Relaxed structures: Zr3TiO8

One point defect at a time was put into Zr3TiO8: O vacancy (3-fold site); O vacancy (4-fold site); Ti interstitial. The perfect cell has 24 atoms. Its lattice was held, and the atoms relaxed.

A neutral O vacancy (3-fold site) in Zr3TiO8 (I-42m), 24-atom cell, relaxed in PBEsol (VASP):
23
Lattice="3.5534 0 5.191 -3.5534 0 5.191 0 -7.1068 0" pbc="T T T"
Zr 0 -3.537 0.033
Ti 0 -0.025 0.053
O 0 -5.163 1.565
O 0 -2.074 1.634
Zr -1.782 -5.289 2.625
Zr 1.782 -5.289 2.625
O -1.45 -7.088 3.492
O 1.45 -7.088 3.492
O -2.085 -3.541 3.618
O 2.085 -3.541 3.618
O 0 -5.097 4.218
O 0 -1.934 4.342
Zr 0 -7.056 5.131
Ti 0 -3.495 5.26
O -1.883 -0.185 6.104
O 1.883 -0.185 6.104
O -1.61 -3.505 6.213
O 1.61 -3.505 6.213
O 0 -5.585 6.801
Zr -1.716 -1.766 7.754
Zr 1.716 -1.766 7.754
O 0 -1.524 9.312
O 0 -5.563 9.437

A neutral Ti interstitial in Zr3TiO8 (I-42m), 24-atom cell, relaxed in PBEsol (VASP):
25
Lattice="3.5534 0 5.191 -3.5534 0 5.191 0 -7.1068 0" pbc="T T T"
O 0.103 -5.158 1.437
O -0.039 -1.956 1.577
Zr -1.777 -1.777 2.735
Zr 1.777 -5.33 2.754
O -1.532 -7.013 3.674
O -2.021 -3.647 3.674
O 1.955 -3.482 3.672
O 1.598 -0.071 3.672
O 0.041 -5.147 4.136
O -0.084 -1.961 4.152
Ti -1.777 -5.33 5.17
Ti 0.068 -3.516 5.21
Zr 3.469 -3.429 5.199
Zr 0.084 -0.125 5.199
Ti 3.485 -0.038 5.21
O -1.616 -3.496 6.202
O -1.937 -0.057 6.202
O 1.923 -7.092 6.273
O 1.63 -3.568 6.273
O -0.103 -5.502 6.628
O 0.039 -1.598 6.768
Zr 1.777 -5.33 7.582
Zr -1.777 -1.777 7.704
O -0.041 -5.514 9.327
O 0.084 -1.592 9.343
